Relaxed structures: YAlO3

A uniaxial stress strained YAlO3 along [0001]. Positive strain is tensile. Indices refer to the conventional cell of the ordered crystal (R-3c). The atoms and the rest of the lattice relaxed, so that the only stress is the imposed one.

YAlO3 (R-3c), +0.5% uniaxial strain along [0001], relaxed in PBEsol (VASP):
{"group": "R-3c", "cell": {"a": 5.252, "c": 12.66}, "sites": [["Al", "6b", 0, 0, 0], ["O", "18e", 0, 0.4244, 0.25], ["Y", "6a", 0, 0, 0.25]]}

YAlO3 (R-3c), +1% uniaxial strain along [0001], relaxed in PBEsol (VASP):
{"group": "R-3c", "cell": {"a": 5.248, "c": 12.723}, "sites": [["Al", "6b", 0, 0, 0], ["O", "18e", 0, 0.4246, 0.25], ["Y", "6a", 0, 0, 0.25]]}

YAlO3 (R-3c), +1.5% uniaxial strain along [0001], relaxed in PBEsol (VASP):
{"group": "R-3c", "cell": {"a": 5.243, "c": 12.786}, "sites": [["Al", "6b", 0, 0, 0], ["O", "18e", 0, 0.4248, 0.25], ["Y", "6a", 0, 0, 0.25]]}

YAlO3 (R-3c), +1.5% uniaxial strain along [0001], other dimensions held, relaxed in PBEsol (VASP):
{"group": "R-3c", "cell": {"a": 5.257, "c": 12.786}, "sites": [["Al", "6b", 0, 0, 0], ["O", "18e", 0, 0.4243, 0.25], ["Y", "6a", 0, 0, 0.25]]}
